Computed properties of SrScB4C4 (P4/m)

SrScB4C4 was derived from SrZrB4C4 (P4/m; itself made from LaB2C2 by substitution) by replacing Zr by Sc.

VASP relaxed the cell in PBEsol, with PBE PAW potentials (B, C, Sc_sv, Sr_sv), a 520 eV cutoff, Gaussian smearing of 0.1 eV. A copy was also relaxed with the machine-learned potential PET-OMAD-S.

Computing times, on virtual CPUs of a shared server
Method | k-points | One run
PBEsol (VASP) | 6×6×10 | 2 min on 1 CPU
PET-OMAD-S | n/a | under 1 s on 1 CPU
One run is the wall time to compute the 10-atom cell from scratch, at fixed geometry with those k-points, plus any analysis of its bands, orbitals and charges, which differs between methods.

The density of states is a broadened average over interpolated bands, and can be 20% or more from the value at the Fermi level itself. The formation energy's elemental references include diamond-cubic C.

The crystal is tetragonal (P4/m). Its primitive cell in JSON:
{"lattice_angstrom": [[-5.3423, 0.0, 0.0], [0.0, 5.3423, 0.0], [0.0, 0.0, -3.5806]], "species": ["B", "B", "B", "B", "C", "C", "C", "C", "Sr", "Sc"], "fractional": [[0.3658, 0.1409, 0.5], [0.1409, 0.6342, 0.5], [0.6342, 0.8591, 0.5], [0.8591, 0.3658, 0.5], [0.3428, 0.8344, 0.5], [0.1656, 0.3428, 0.5], [0.8344, 0.6572, 0.5], [0.6572, 0.1656, 0.5], [0.0, 0.0, 0.0], [0.5, 0.5, 0.0]]}

Formation energy (eV/atom): PBEsol gives −0.313, PET-OMAD-S gives −0.312
Volume per atom (Å³): PBEsol gives 10.22, PET-OMAD-S gives 10.11
Bulk modulus (GPa): PET-OMAD-S gives 158
Density of states at E_F (states/eV per atom): PBEsol gives 0.13

It has no band gap in PBEsol, and the states at the Fermi level are mainly Sc d.

At 0 K, PET-OMAD-S finds no imaginary vibration in a supercell of 80 atoms.